Relaxed structures: Hg2Br3I

In Hg2Br3I, a fraction x of the Br atoms was replaced by Cl. Every composition used one cell of 12 atoms with 6 of these sites, and the atoms and the lattice relaxed.

Hg2Br3I (Pmm2), relaxed in r2SCAN+D3(BJ) (our DFT code):
{"group": "Pmm2", "cell": {"a": 4.231, "b": 4.315, "c": 11.452}, "sites": [["Br", "1b", 0, 0.5, 0.3496], ["Br", "1c", 0.5, 0, 0.1485], ["Br", "1c", 0.5, 0, 0.6244], ["Hg", "1a", 0, 0, 0.0066], ["Hg", "1d", 0.5, 0.5, 0.488], ["I", "1b", 0, 0.5, 0.8512]]}

Hg2Br3I (Pmm2), relaxed in rVV10 (our DFT code):
{"group": "Pmm2", "cell": {"a": 4.282, "b": 4.38, "c": 11.244}, "sites": [["Br", "1b", 0, 0.5, 0.343], ["Br", "1c", 0.5, 0, 0.1551], ["Br", "1c", 0.5, 0, 0.6317], ["Hg", "1a", 0, 0, 0.006], ["Hg", "1d", 0.5, 0.5, 0.4885], ["I", "1b", 0, 0.5, 0.844]]}

Hg2Br3I (Pmm2), relaxed in HSE06+D3(BJ) (our DFT code):
{"group": "Pmm2", "cell": {"a": 4.179, "b": 4.271, "c": 11.299}, "sites": [["Br", "1a", 0, 0, 0.1485], ["Br", "1a", 0, 0, 0.6271], ["Br", "1d", 0.5, 0.5, 0.3493], ["Hg", "1b", 0, 0.5, 0.4895], ["Hg", "1c", 0.5, 0, 0.0052], ["I", "1d", 0.5, 0.5, 0.8487]]}

Hg2Br3I (Pmm2), relaxed in LDA (CP2K):
{"group": "Pmm2", "cell": {"a": 4.171, "b": 4.274, "c": 10.962}, "sites": [["Br", "1b", 0, 0.5, 0.3438], ["Br", "1c", 0.5, 0, 0.1544], ["Br", "1c", 0.5, 0, 0.6301], ["Hg", "1a", 0, 0, 0.0066], ["Hg", "1d", 0.5, 0.5, 0.4887], ["I", "1b", 0, 0.5, 0.8446]]}

Hg4Br5ClI2 (Fmm2), relaxed in rVV10 (our DFT code):
{"group": "Fmm2", "cell": {"a": 8.546, "b": 8.794, "c": 22.074}, "sites": [["Br", "4a", 0, 0, 0.0809], ["Br", "8b", 0.25, 0.25, 0.1699], ["Br", "8b", 0.25, 0.25, 0.436], ["Cl", "4a", 0, 0, 0.575], ["Hg", "8c", 0, 0.2493, 0.7459], ["Hg", "8d", 0.2485, 0, 0.5081], ["I", "4a", 0, 0, 0.3279], ["I", "4a", 0, 0, 0.8282]]}

Hg4Br5ClI2 (Fmm2), relaxed in HSE06+D3(BJ) (our DFT code):
{"group": "Fmm2", "cell": {"a": 8.335, "b": 8.567, "c": 22.253}, "sites": [["Br", "4a", 0, 0, 0.0778], ["Br", "8b", 0.25, 0.25, 0.1735], ["Br", "8b", 0.25, 0.25, 0.4382], ["Cl", "4a", 0, 0, 0.5715], ["Hg", "8c", 0, 0.2495, 0.7464], ["Hg", "8d", 0.2492, 0, 0.5074], ["I", "4a", 0, 0, 0.3255], ["I", "4a", 0, 0, 0.8258]]}

Hg4Br3Cl3I2 (Fmm2), relaxed in rVV10 (our DFT code):
{"group": "Fmm2", "cell": {"a": 8.585, "b": 8.822, "c": 21.023}, "sites": [["Br", "4a", 0, 0, 0.4328], ["Br", "8b", 0.25, 0.25, 0.0832], ["Cl", "4a", 0, 0, 0.1716], ["Cl", "4a", 0, 0, 0.6716], ["Cl", "4a", 0, 0, 0.9381], ["Hg", "8c", 0, 0.2474, 0.0066], ["Hg", "8d", 0.2498, 0, 0.7421], ["I", "8b", 0.25, 0.25, 0.3269]]}

Hg4Br3Cl3I2 (Fmm2), relaxed in HSE06+D3(BJ) (our DFT code):
{"group": "Fmm2", "cell": {"a": 8.333, "b": 8.556, "c": 21.506}, "sites": [["Br", "4a", 0, 0, 0.435], ["Br", "8b", 0.25, 0.25, 0.0792], ["Cl", "4a", 0, 0, 0.1756], ["Cl", "4a", 0, 0, 0.6757], ["Cl", "4a", 0, 0, 0.941], ["Hg", "8c", 0, 0.2484, 0.0059], ["Hg", "8d", 0.25, 0, 0.7429], ["I", "8b", 0.25, 0.25, 0.3242]]}

Hg4Br3Cl3I2 (Fmm2), relaxed in LDA (CP2K):
{"group": "Fmm2", "cell": {"a": 8.341, "b": 8.582, "c": 20.479}, "sites": [["Br", "4a", 0, 0, 0.4339], ["Br", "8b", 0.25, 0.25, 0.0834], ["Cl", "4a", 0, 0, 0.1715], ["Cl", "4a", 0, 0, 0.6716], ["Cl", "4a", 0, 0, 0.9385], ["Hg", "8c", 0, 0.246, 0.0065], ["Hg", "8d", 0.2498, 0, 0.7412], ["I", "8b", 0.25, 0.25, 0.3269]]}

Hg4BrCl5I2 (Fmm2), unstable to distortion according to a learned potential, relaxed in rVV10 (our DFT code):
{"group": "Fmm2", "cell": {"a": 8.801, "b": 9.028, "c": 18.966}, "sites": [["Br", "4a", 0, 0, 0.0847], ["Cl", "4a", 0, 0, 0.5799], ["Cl", "8b", 0.25, 0.25, 0.1663], ["Cl", "8b", 0.25, 0.25, 0.4381], ["Hg", "8c", 0, 0.249, 0.7407], ["Hg", "8d", 0.2465, 0, 0.5069], ["I", "4a", 0, 0, 0.3313], ["I", "4a", 0, 0, 0.8317]]}

Hg4BrCl5I2 (Fmm2), unstable to distortion according to a learned potential, relaxed in HSE06+D3(BJ) (our DFT code) (doubtful: it relaxed to a cell whose proportions differ from the given one's by over 8%):
{"group": "Fmm2", "cell": {"a": 8.364, "b": 8.592, "c": 20.507}, "sites": [["Br", "4a", 0, 0, 0.0803], ["Cl", "4a", 0, 0, 0.5738], ["Cl", "8b", 0.25, 0.25, 0.1726], ["Cl", "8b", 0.25, 0.25, 0.4404], ["Hg", "8c", 0, 0.2492, 0.7426], ["Hg", "8d", 0.2488, 0, 0.5058], ["I", "4a", 0, 0, 0.3271], ["I", "4a", 0, 0, 0.8275]]}

Hg2Cl3I (Pmm2), relaxed in r2SCAN+D3(BJ) (our DFT code):
{"group": "Pmm2", "cell": {"a": 4.414, "b": 4.452, "c": 9.118}, "sites": [["Cl", "1b", 0, 0.5, 0.3373], ["Cl", "1c", 0.5, 0, 0.1746], ["Cl", "1c", 0.5, 0, 0.6096], ["Hg", "1a", 0, 0, 0.0292], ["Hg", "1d", 0.5, 0.5, 0.4724], ["I", "1b", 0, 0.5, 0.8452]]}

Hg2Cl3I (Pmm2), relaxed in rVV10 (our DFT code):
{"group": "Pmm2", "cell": {"a": 4.474, "b": 4.536, "c": 8.996}, "sites": [["Cl", "1b", 0, 0.5, 0.333], ["Cl", "1c", 0.5, 0, 0.1786], ["Cl", "1c", 0.5, 0, 0.6179], ["Hg", "1a", 0, 0, 0.0267], ["Hg", "1d", 0.5, 0.5, 0.4752], ["I", "1b", 0, 0.5, 0.8367]]}

Hg2Cl3I (Pmm2), relaxed in HSE06+D3(BJ) (our DFT code) (doubtful: it relaxed to a cell whose proportions differ from the given one's by over 8%):
{"group": "Pmm2", "cell": {"a": 4.225, "b": 4.345, "c": 9.731}, "sites": [["Cl", "1a", 0, 0, 0.1656], ["Cl", "1a", 0, 0, 0.6133], ["Cl", "1d", 0.5, 0.5, 0.3429], ["Hg", "1b", 0, 0.5, 0.4798], ["Hg", "1c", 0.5, 0, 0.0211], ["I", "1d", 0.5, 0.5, 0.8455]]}
